Relaxed structures: Mo2P3

In Mo2P3, a fraction x of the P atoms was replaced by As. Every composition used one cell of 10 atoms with 6 of these sites, and the atoms and the lattice relaxed.

Mo2P3 (Amm2), relaxed in r2SCAN (our DFT code):
{"group": "Amm2", "cell": {"a": 8.198, "b": 3.313, "c": 5.735}, "sites": [["Mo", "4c", 0.1901, 0, 0.0001], ["P", "2a", 0, 0, 0.6665], ["P", "4c", 0.3676, 0, 0.6667]]}

Mo2P3 (Amm2), relaxed in PBEsol (VASP):
{"group": "Amm2", "cell": {"a": 8.231, "b": 3.269, "c": 5.66}, "sites": [["Mo", "4c", 0.1897, 0, 0.0001], ["P", "2a", 0, 0, 0.6665], ["P", "4c", 0.3683, 0, "2/3"]]}

Mo2P3 (Amm2), relaxed in r2SCAN+D3(BJ)-ATM (our DFT code):
{"group": "Amm2", "cell": {"a": 8.188, "b": 3.297, "c": 5.709}, "sites": [["Mo", "4c", 0.1902, 0, 0.0001], ["P", "2a", 0, 0, 0.6665], ["P", "4c", 0.368, 0, 0.6667]]}

Mo2AsP2 (Cm), relaxed in PBEsol (VASP):
{"group": "Cm", "cell": {"a": 17.779, "b": 3.307, "c": 5.735, "beta": 108.81}, "sites": [["As", "2a", 0.1879, 0.5, 0.3537], ["As", "2a", 0.4981, 0.5, 0.6657], ["Mo", "2a", 0.0934, 0, 0.0953], ["Mo", "2a", 0.0954, 0.5, 0.5941], ["Mo", "2a", 0.4036, 0.5, 0.9154], ["Mo", "2a", 0.4036, 0, 0.3909], ["P", "2a", 0.0007, 0.5, 0.1665], ["P", "2a", 0.1817, 0, 0.8494], ["P", "2a", 0.3132, 0, 0.9795], ["P", "2a", 0.3224, 0.5, 0.4895]]}

Mo2As2P (Imm2), relaxed in PBEsol (VASP):
{"group": "Imm2", "cell": {"a": 3.347, "b": 17.219, "c": 5.791}, "sites": [["As", "2a", 0, 0, 0.3339], ["As", "2b", 0, 0.5, 0.3328], ["As", "4d", 0, 0.1874, 0.3334], ["Mo", "4d", 0, 0.0962, 0.998], ["Mo", "4d", 0, 0.404, 0.0019], ["P", "4d", 0, 0.3215, 0.3333]]}

Mo2As2P (Imm2), relaxed in r2SCAN+D3(BJ)-ATM (our DFT code):
{"group": "Imm2", "cell": {"a": 3.38, "b": 17.064, "c": 5.85}, "sites": [["As", "2a", 0, 0, 0.6661], ["As", "2b", 0, 0.5, 0.667], ["As", "4d", 0, 0.1871, 0.6667], ["Mo", "4d", 0, 0.0963, 0.0022], ["Mo", "4d", 0, 0.4038, 0.9979], ["P", "4d", 0, 0.3215, 0.6666]]}

Mo4As5P (Cm), relaxed in PBEsol (VASP):
{"group": "Cm", "cell": {"a": 18.376, "b": 3.362, "c": 5.826, "beta": 108.46}, "sites": [["As", "2a", 0.0023, 0.5, 0.836], ["As", "2a", 0.1822, 0.5, 0.0152], ["As", "2a", 0.3142, 0, 0.6478], ["As", "2a", 0.3197, 0.5, 0.153], ["As", "2a", 0.4988, 0.5, 0.3316], ["Mo", "2a", 0.095, 0, 0.1027], ["Mo", "2a", 0.0957, 0.5, 0.5881], ["Mo", "2a", 0.4064, 0.5, 0.9006], ["Mo", "2a", 0.4069, 0, 0.413], ["P", "2a", 0.1787, 0, 0.512]]}

Mo2As3 (P-6m2), relaxed in r2SCAN (our DFT code):
{"group": "P-6m2", "cell": {"a": 3.429, "c": 8.748}, "sites": [["As", "1c", "1/3", "2/3", 0], ["As", "2h", "1/3", "2/3", 0.3611], ["Mo", "2g", 0, 0, 0.1861]]}

Mo2As3 (started in P-6m2), relaxed in PBEsol (VASP):
{"group": "Amm2", "cell": {"a": 8.821, "b": 3.378, "c": 5.852}, "sites": [["As", "2a", 0, 0, 0.3332], ["As", "4c", 0.3615, 0, 0.3333], ["Mo", "4c", 0.1854, 0, 0.0001]]}
